Relaxed structures: SrPtAuIn

One point defect at a time was put into SrPtAuIn: Sr vacancy; Pt-on-In antisite; Pt vacancy. The perfect cell has 32 atoms. Its lattice was held, and the atoms relaxed.

SrPtAuIn (R3m), relaxed in PBEsol:
{"group": "R3m", "cell": {"a": 4.651, "c": 15.354}, "sites": [["Au", "3a", 0, 0, 0.7952], ["In", "3a", 0, 0, 0.5156], ["Pt", "3a", 0, 0, 0.1998], ["Sr", "3a", 0, 0, 0.0005]]}

A neutral Sr vacancy in SrPtAuIn (R3m), 32-atom cell, relaxed in r2SCAN:
{"group": "R3m", "cell": {"a": 9.348, "c": 31.242}, "sites": [["Au", "3a", 0, 0, 0.0943], ["Au", "3a", 0, 0, 0.6034], ["Au", "9b", 0.0002, 0.5001, 0.6026], ["Au", "9b", 0.0052, 0.5026, 0.1031], ["In", "3a", 0, 0, 0.2458], ["In", "3a", 0, 0, 0.7428], ["In", "9b", 0.0028, 0.5014, 0.7378], ["In", "9b", 0.1673, 0.3346, 0.5761], ["Pt", "3a", 0, 0, 0.3977], ["Pt", "3a", 0, 0, 0.9031], ["Pt", "9b", 0.0051, 0.5025, 0.4033], ["Pt", "9b", 0.1672, 0.3344, 0.2333], ["Sr", "3a", 0, 0, 0.4993], ["Sr", "9b", 0.168, 0.3361, 0.834], ["Sr", "9b", 0.1686, 0.3372, 0.3331]]}

A neutral Sr vacancy in SrPtAuIn (R3m), 32-atom cell, relaxed in PBEsol:
{"group": "R3m", "cell": {"a": 9.302, "c": 30.707}, "sites": [["Au", "3a", 0, 0, 0.3974], ["Au", "3a", 0, 0, 0.9072], ["Au", "9b", 0.1673, 0.3347, 0.7304], ["Au", "9b", 0.1694, 0.3388, 0.2305], ["In", "3a", 0, 0, 0.2555], ["In", "3a", 0, 0, 0.7523], ["In", "9b", 0.0014, 0.5007, 0.7575], ["In", "9b", 0.1679, 0.3358, 0.5963], ["Pt", "3a", 0, 0, 0.0959], ["Pt", "3a", 0, 0, 0.6023], ["Pt", "9b", 0.0004, 0.5002, 0.1], ["Pt", "9b", 0.1691, 0.3382, 0.9301], ["Sr", "3a", 0, 0, 0.5009], ["Sr", "9b", 0.0054, 0.5027, 0.4992], ["Sr", "9b", 0.0064, 0.5032, 0.0002]]}

A neutral Pt-on-In antisite in SrPtAuIn (R3m), 32-atom cell, relaxed in r2SCAN:
{"group": "R3m", "cell": {"a": 9.348, "c": 31.242}, "sites": [["Au", "3a", 0, 0, 0.1014], ["Au", "3a", 0, 0, 0.6009], ["Au", "9b", 0.1674, 0.3348, 0.4366], ["Au", "9b", 0.1683, 0.3367, 0.9345], ["In", "3a", 0, 0, 0.7411], ["In", "9b", 0.0017, 0.5008, 0.2408], ["In", "9b", 0.1672, 0.3343, 0.0759], ["Pt", "3a", 0, 0, 0.2449], ["Pt", "3a", 0, 0, 0.3996], ["Pt", "3a", 0, 0, 0.9031], ["Pt", "9b", 0.0004, 0.5002, 0.4002], ["Pt", "9b", 0.0042, 0.5021, 0.9007], ["Sr", "3a", 0, 0, 0.4994], ["Sr", "3a", 0, 0, 0.9998], ["Sr", "9b", 0.0076, 0.5038, 0.999], ["Sr", "9b", 0.1752, 0.3505, 0.8343]]}

A neutral Pt-on-In antisite in SrPtAuIn (R3m), 32-atom cell, relaxed in PBEsol:
{"group": "R3m", "cell": {"a": 9.302, "c": 30.707}, "sites": [["Au", "3a", 0, 0, 0.3989], ["Au", "3a", 0, 0, 0.8994], ["Au", "9b", 0.0016, 0.5008, 0.3969], ["Au", "9b", 0.0033, 0.5017, 0.8989], ["In", "3a", 0, 0, 0.759], ["In", "9b", 0.001, 0.5005, 0.7573], ["In", "9b", 0.1674, 0.3348, 0.5927], ["Pt", "3a", 0, 0, 0.1001], ["Pt", "3a", 0, 0, 0.2545], ["Pt", "3a", 0, 0, 0.5969], ["Pt", "9b", 0.1669, 0.3337, 0.4331], ["Pt", "9b", 0.169, 0.338, 0.9325], ["Sr", "3a", 0, 0, 0.0007], ["Sr", "3a", 0, 0, 0.5002], ["Sr", "9b", 0.0178, 0.5089, 0.9991], ["Sr", "9b", 0.1708, 0.3416, 0.8342]]}

A neutral Pt vacancy in SrPtAuIn (R3m), 32-atom cell, relaxed in r2SCAN:
{"group": "R3m", "cell": {"a": 9.348, "c": 31.242}, "sites": [["Au", "3a", 0, 0, 0.1009], ["Au", "3a", 0, 0, 0.6025], ["Au", "9b", 0.0071, 0.5035, 0.6009], ["Au", "9b", 0.1667, 0.3334, 0.4371], ["In", "3a", 0, 0, 0.2412], ["In", "3a", 0, 0, 0.7439], ["In", "9b", 0.1671, 0.3342, 0.0748], ["In", "9b", 0.1682, 0.3364, 0.5788], ["Pt", "3a", 0, 0, 0.4], ["Pt", "9b", 0.0002, 0.5001, 0.3991], ["Pt", "9b", 0.0012, 0.5006, 0.9006], ["Sr", "3a", 0, 0, 0.5007], ["Sr", "3a", 0, 0, 0.9968], ["Sr", "9b", 0.1673, 0.3345, 0.3336], ["Sr", "9b", 0.1729, 0.3457, 0.8317]]}

A neutral Pt vacancy in SrPtAuIn (R3m), 32-atom cell, relaxed in PBEsol:
{"group": "R3m", "cell": {"a": 9.302, "c": 30.707}, "sites": [["Au", "3a", 0, 0, 0.3974], ["Au", "3a", 0, 0, 0.8996], ["Au", "9b", 0.0002, 0.5001, 0.8964], ["Au", "9b", 0.1694, 0.3388, 0.7323], ["In", "3a", 0, 0, 0.2564], ["In", "3a", 0, 0, 0.7586], ["In", "9b", 0.0008, 0.5004, 0.2586], ["In", "9b", 0.0042, 0.5021, 0.7543], ["Pt", "3a", 0, 0, 0.5996], ["Pt", "9b", 0.1668, 0.3335, 0.9342], ["Pt", "9b", 0.1669, 0.3339, 0.4328], ["Sr", "3a", 0, 0, 0.0035], ["Sr", "3a", 0, 0, 0.4992], ["Sr", "9b", 0.001, 0.5005, 0.9997], ["Sr", "9b", 0.0125, 0.5063, 0.5016]]}
